Magnetic moments of Ba2NiReO6 (Fm-3m)

The starting structure is Materials Project mp-20286.

VASP relaxed the atoms and the lattice in PBE+U, with PBE PAW potentials (O, Ni_pv, Ba_sv_GW, Re), a 520 eV cutoff, Gaussian smearing of 0.05 eV, U = 6.2 eV on Ni d and 5×5×5 k-points along the computed cell's own vectors. r2SCAN was run once at that geometry, with no U, from the same starting spins. The spins are collinear and spin–orbit coupling is left out, so no moment has an orbital part. An atom's moment is the part within a sphere round it, so the atoms' moments needn't add up to the cell's. In a test, such moments on V to Ni lay typically 0.2 to 0.4 μB from measured ordered moments. In a test, a search of spin orders like the one below ended with antiparallel spins for three in four known antiferromagnets, and with parallel ones for seven in eight ferromagnets.

Computing times, on virtual CPUs of a shared server
Method | k-points | Work | Runs | Total CPU time
PBE+U (VASP) | 5×5×5 | 1 cell of 10 atoms, relaxed | 12 | 5.4 h
r2SCAN (VASP) | 5×5×5 | 1 cell of 10 atoms, fixed geometry | 1 | 9.2 min
A total includes any relaxation, mostly from another method's geometry, and further runs for band edges, spin states, other properties or references, whose cells and meshes can differ.

In a metal, r2SCAN tends to overstate moments. The PBE+U formation energy is against the pure elements, each relaxed by the same method but with no U on Ni. It includes the fitted corrections of Wang et al. (2021) that the Materials Project uses: −0.687 eV for each O and −2.541 eV for each Ni. In a test on known compounds, such values lay typically 0.05 eV per atom from measured enthalpies, and over 0.18 in one case of ten. It doesn't show whether the crystal is stable against other compounds.

Net spin moment of the 10-atom cell: PBE+U gives 3.00 μB, r2SCAN gives 1.95 μB
Formation energy: PBE+U gives −2.476 eV/atom
Volume: PBE+U gives 13.44 Å³ per atom

In PBE+U the state given has parallel spins, and no gap or one of under 0.1 eV. Its spins started with sizes of 1 μB on Ni and 1 μB on Re. The crystal was first relaxed from a start with parallel spins, and two other patterns of signs were then tried at that geometry. The first state is the one given. The nearest other had antiparallel spins that don't cancel, with a net moment of 1.00 μB for this cell, and lay 16 meV per atom of Ni or Re above it. An order that wasn't tried may lie lower. The relaxation kept the symmetry of the atoms and their starting spins. Any distortions of under 0.02 Å were then averaged out. r2SCAN reached another spin state than PBE+U did.

The crystal is cubic (Fm-3m). Its 10-atom cell in fractional coordinates:
a, b, c = 5.749, 5.749, 5.749 Å; α, β, γ = 60°, 60°, 60°
O 0.7397 0.2603 0.7397
O 0.2603 0.2603 0.7397
O 0.7397 0.7397 0.2603
O 0.7397 0.2603 0.2603
O 0.2603 0.7397 0.2603
O 0.2603 0.7397 0.7397
Ni 0 0 0
Ba 0.25 0.25 0.25
Ba 0.75 0.75 0.75
Re 0.5 0.5 0.5

Spin moments in μB, in the same order of atoms:
PBE+U: 0.04 0.04 0.04 0.04 0.04 0.04 1.82 0.00 0.00 0.79
r2SCAN: 0.04 0.04 0.04 0.04 0.04 0.04 1.72 0.00 0.00 0.02

The measured lattice constant a is 8.053 Å (quoted by Park et al., 2007), while PBE+U gives 8.131 Å. The measured saturation moment per atom is 0.1 μB (quoted by Park et al., 2007; it includes the orbital moment), while PBE+U gives 0.30 μB.